Relaxed structures: SiO2

In SiO2, every Si atom was replaced by Ti, Ge or Sn. Each began in the structure of SiO2, and the atoms and the lattice relaxed within its symmetry.

SnO2 (P3221), relaxed in LDA (GPAW):
{"group": "P3_221", "cell": {"a": 5.026, "c": 6.075}, "sites": [["O", "6c", 0.019, 0.6559, 0.591], ["Sn", "3a", 0, 0.4161, "1/3"]]}
